Relaxed structures: BaFeRhP2

In BaFeRhP2, a fraction x of the Ba atoms was replaced by Sr. Every composition used one cell of 10 atoms with 2 of these sites, and the atoms and the lattice relaxed.

BaFeRhP2 (I-4m2), relaxed in optPBE-vdW (VASP):
{"group": "I-4m2", "cell": {"a": 3.915, "c": 12.571}, "sites": [["Ba", "2a", 0, 0, 0], ["Fe", "2c", 0, 0.5, 0.25], ["P", "4e", 0, 0, 0.346], ["Rh", "2d", 0, 0.5, 0.75]]}

BaFeRhP2 (I-4m2), relaxed in rev-vdW-DF2 (VASP):
{"group": "I-4m2", "cell": {"a": 3.879, "c": 12.432}, "sites": [["Ba", "2a", 0, 0, 0], ["Fe", "2c", 0, 0.5, 0.25], ["P", "4e", 0, 0, 0.3467], ["Rh", "2d", 0, 0.5, 0.75]]}

BaSrFe2Rh2P4 (C222), relaxed in optPBE-vdW (VASP):
{"group": "C222", "cell": {"a": 5.527, "b": 12.209, "c": 5.527}, "sites": [["Ba", "2c", 0, 0.5, 0.5], ["Fe", "4k", 0.25, 0.25, 0.2486], ["P", "4g", 0, 0.3503, 0], ["P", "4h", 0, 0.1518, 0.5], ["Rh", "4k", 0.25, 0.25, 0.7518], ["Sr", "2a", 0, 0, 0]]}

BaSrFe2Rh2P4 (C222), relaxed in rev-vdW-DF2 (VASP):
{"group": "C222", "cell": {"a": 5.48, "b": 12.058, "c": 5.479}, "sites": [["Ba", "2c", 0, 0.5, 0.5], ["Fe", "4k", 0.25, 0.25, 0.2485], ["P", "4g", 0, 0.3512, 0], ["P", "4h", 0, 0.1511, 0.5], ["Rh", "4k", 0.25, 0.25, 0.752], ["Sr", "2a", 0, 0, 0]]}

SrFeRhP2 (I-4m2), relaxed in optPBE-vdW (VASP):
{"group": "I-4m2", "cell": {"a": 3.901, "c": 11.777}, "sites": [["Fe", "2c", 0, 0.5, 0.25], ["P", "4e", 0, 0, 0.3533], ["Rh", "2d", 0, 0.5, 0.75], ["Sr", "2a", 0, 0, 0]]}

SrFeRhP2 (I-4m2), relaxed in rev-vdW-DF2 (VASP):
{"group": "I-4m2", "cell": {"a": 3.87, "c": 11.604}, "sites": [["Fe", "2c", 0, 0.5, 0.25], ["P", "4e", 0, 0, 0.3542], ["Rh", "2d", 0, 0.5, 0.75], ["Sr", "2a", 0, 0, 0]]}
